Relaxed structures: NbW3

One point defect at a time was put into NbW3: Nb vacancy; W-on-Nb antisite; W vacancy (12-fold site). The perfect cell has 32 atoms. Its lattice was held, and the atoms relaxed.

NbW3 (P42/mmc), relaxed in PBEsol:
{"group": "P4_2/mmc", "cell": {"a": 5.093, "c": 5.035}, "sites": [["Nb", "2e", 0, 0, 0.25], ["W", "2c", 0, 0.5, 0], ["W", "4k", 0.2507, 0.5, 0.5]]}

NbW3 (P42/mmc), relaxed in r2SCAN+D3(BJ):
{"group": "P4_2/mmc", "cell": {"a": 5.101, "c": 5.042}, "sites": [["Nb", "2e", 0, 0, 0.25], ["W", "2c", 0, 0.5, 0], ["W", "4k", 0.2508, 0.5, 0.5]]}

A neutral Nb vacancy in NbW3 (P42/mmc), 32-atom cell, relaxed in r2SCAN:
{"group": "I-4m2", "cell": {"a": 10.239, "c": 10.124}, "sites": [["Nb", "2a", 0, 0, 0], ["Nb", "2c", 0, 0.5, 0.25], ["Nb", "2d", 0, 0.5, 0.75], ["Nb", "4e", 0, 0, 0.2813], ["Nb", "4f", 0, 0.5, 0.5042], ["W", "8i", 0, 0.2465, 0.6197], ["W", "8i", 0, 0.2466, 0.1252], ["W", "16j", 0.124, 0.2469, 0.873], ["W", "16j", 0.127, 0.2528, 0.3742]]}

A neutral Nb vacancy in NbW3 (P42/mmc), 32-atom cell, relaxed in PBEsol:
{"group": "I-4m2", "cell": {"a": 10.187, "c": 10.071}, "sites": [["Nb", "2a", 0, 0, 0], ["Nb", "2c", 0, 0.5, 0.25], ["Nb", "2d", 0, 0.5, 0.75], ["Nb", "4e", 0, 0, 0.2817], ["Nb", "4f", 0, 0.5, 0.5038], ["W", "8i", 0, 0.2465, 0.1252], ["W", "8i", 0, 0.2469, 0.62], ["W", "16j", 0.1241, 0.2472, 0.873], ["W", "16j", 0.1268, 0.2529, 0.3743]]}

A neutral Nb vacancy in NbW3 (P42/mmc), 32-atom cell, relaxed in r2SCAN+D3(BJ):
{"group": "I-4m2", "cell": {"a": 10.202, "c": 10.083}, "sites": [["Nb", "2a", 0, 0, 0], ["Nb", "2c", 0, 0.5, 0.25], ["Nb", "2d", 0, 0.5, 0.75], ["Nb", "4e", 0, 0, 0.282], ["Nb", "4f", 0, 0.5, 0.5042], ["W", "8i", 0, 0.2465, 0.6197], ["W", "8i", 0, 0.2465, 0.1252], ["W", "16j", 0.124, 0.2469, 0.873], ["W", "16j", 0.127, 0.2528, 0.3743]]}

A neutral W-on-Nb antisite in NbW3 (P42/mmc), 32-atom cell, relaxed in r2SCAN:
{"group": "I-4m2", "cell": {"a": 10.239, "c": 10.124}, "sites": [["Nb", "2a", 0, 0, 0], ["Nb", "2c", 0, 0.5, 0.25], ["Nb", "2d", 0, 0.5, 0.75], ["Nb", "4e", 0, 0, 0.2506], ["Nb", "4f", 0, 0.5, 0.5005], ["W", "2b", 0, 0, 0.5], ["W", "8i", 0, 0.2479, 0.6242], ["W", "8i", 0, 0.2501, 0.1246], ["W", "16j", 0.1252, 0.2492, 0.3747], ["W", "16j", 0.1254, 0.2503, 0.8747]]}

A neutral W-on-Nb antisite in NbW3 (P42/mmc), 32-atom cell, relaxed in PBEsol:
{"group": "I-4m2", "cell": {"a": 10.187, "c": 10.071}, "sites": [["Nb", "2a", 0, 0, 0], ["Nb", "2c", 0, 0.5, 0.25], ["Nb", "2d", 0, 0.5, 0.75], ["Nb", "4e", 0, 0, 0.2503], ["Nb", "4f", 0, 0.5, 0.5004], ["W", "2b", 0, 0, 0.5], ["W", "8i", 0, 0.248, 0.6242], ["W", "8i", 0, 0.2501, 0.1246], ["W", "16j", 0.1252, 0.2493, 0.3747], ["W", "16j", 0.1254, 0.2503, 0.8748]]}

A neutral W-on-Nb antisite in NbW3 (P42/mmc), 32-atom cell, relaxed in r2SCAN+D3(BJ):
{"group": "I-4m2", "cell": {"a": 10.202, "c": 10.083}, "sites": [["Nb", "2a", 0, 0, 0], ["Nb", "2c", 0, 0.5, 0.25], ["Nb", "2d", 0, 0.5, 0.75], ["Nb", "4e", 0, 0, 0.2504], ["Nb", "4f", 0, 0.5, 0.5005], ["W", "2b", 0, 0, 0.5], ["W", "8i", 0, 0.2479, 0.6242], ["W", "8i", 0, 0.2501, 0.1246], ["W", "16j", 0.1252, 0.2492, 0.3747], ["W", "16j", 0.1254, 0.2503, 0.8747]]}

A neutral W vacancy (12-fold site) in NbW3 (P42/mmc), 32-atom cell, relaxed in r2SCAN:
{"group": "Immm", "cell": {"a": 10.124, "b": 10.239, "c": 10.239}, "sites": [["Nb", "8m", 0.1245, 0, 0.2466], ["Nb", "8m", 0.1265, 0.5, 0.2492], ["W", "2b", 0, 0.5, 0.5], ["W", "2c", 0, 0, 0.5], ["W", "2d", 0, 0.5, 0], ["W", "8k", 0.25, 0.25, 0.25], ["W", "8l", 0, 0.2508, 0.3754], ["W", "8l", 0, 0.2531, 0.1249], ["W", "8n", 0.2482, 0.1246, 0.5], ["W", "8n", 0.2484, 0.3736, 0.5]]}

A neutral W vacancy (12-fold site) in NbW3 (P42/mmc), 32-atom cell, relaxed in PBEsol:
{"group": "Immm", "cell": {"a": 10.071, "b": 10.187, "c": 10.187}, "sites": [["Nb", "8m", 0.1245, 0, 0.2462], ["Nb", "8m", 0.1263, 0.5, 0.2491], ["W", "2b", 0, 0.5, 0.5], ["W", "2c", 0, 0, 0.5], ["W", "2d", 0, 0.5, 0], ["W", "8k", 0.25, 0.25, 0.25], ["W", "8l", 0, 0.2508, 0.3753], ["W", "8l", 0, 0.2522, 0.1249], ["W", "8n", 0.2483, 0.1248, 0.5], ["W", "8n", 0.249, 0.3739, 0.5]]}

A neutral W vacancy (12-fold site) in NbW3 (P42/mmc), 32-atom cell, relaxed in r2SCAN+D3(BJ):
{"group": "Immm", "cell": {"a": 10.083, "b": 10.202, "c": 10.202}, "sites": [["Nb", "8m", 0.1244, 0.5, 0.2539], ["Nb", "8m", 0.1265, 0, 0.2508], ["W", "2a", 0, 0, 0], ["W", "2c", 0, 0, 0.5], ["W", "2d", 0, 0.5, 0], ["W", "8k", 0.25, 0.25, 0.25], ["W", "8l", 0, 0.2475, 0.3752], ["W", "8l", 0, 0.2492, 0.1246], ["W", "8n", 0.2483, 0.3754, 0], ["W", "8n", 0.2491, 0.1263, 0]]}
